Cubic NiCu4In from first principles

This crystal was derived from AuCu4In (F-43m) by replacing Au by Ni.

Method
Structure relaxed by r2SCAN in the program VASP. Relaxed separately: the machine-learned potential MACE-MPA-0.

Computing times, on virtual CPUs of a shared Intel Xeon server
Method | k-points | One run
r2SCAN (VASP) | 10×10×10 | not given
MACE-MPA-0 | n/a | under 1 s on 1 CPU
PBEsol+DMFT (w2dynamics) | 16×16×16 | 7.8 min on 8 CPUs
One run is the wall time to compute the 6-atom cell from scratch, at fixed geometry with those k-points, plus any analysis of its bands, orbitals and charges, which differs between methods. DMFT's k-points and times are for primitive cells, which can have fewer atoms, and one run covers its bands and all the iterations of its loop.

The properties listed below are for a state with no moment on Ni. The density of states is a broadened average over interpolated bands, and can be 20% or more from the value at the Fermi level itself.

Properties
Formation energy (eV/atom): r2SCAN gives 0.071, MACE-MPA-0 gives 0.071
Volume per atom (Å³): r2SCAN gives 13.02, MACE-MPA-0 gives 13.43
Bulk modulus (GPa): MACE-MPA-0 gives 118
Density of states at E_F (states/eV per atom): r2SCAN gives 0.40

It has no band gap in r2SCAN, and the states at the Fermi level are mainly Ni d and Cu d. Dynamical mean-field theory (PBEsol+DMFT in w2dynamics; U = 8.5 eV and J = 0.93 eV on Ni d) describes the paramagnet at 600 K. Such results depend on U and J. The paramagnet is a Fermi liquid. It has a mass enhancement of 1.3 and no large unscreened d moment.

Stability
At 0 K, MACE-MPA-0 finds no imaginary vibration in a supercell of 48 atoms. In r2SCAN it is unstable against its elements.

Structure
The crystal is cubic (F-43m). Its primitive cell in POSCAR format:
NiCu4In
1.0
0 3.3929 3.3929
3.3929 0 3.3929
3.3929 3.3929 0
Cu In Ni
4 1 1
Direct
0.3744 0.8767 0.3744
0.3744 0.3744 0.8767
0.3744 0.3744 0.3744
0.8767 0.3744 0.3744
0.75 0.75 0.75
0 0 0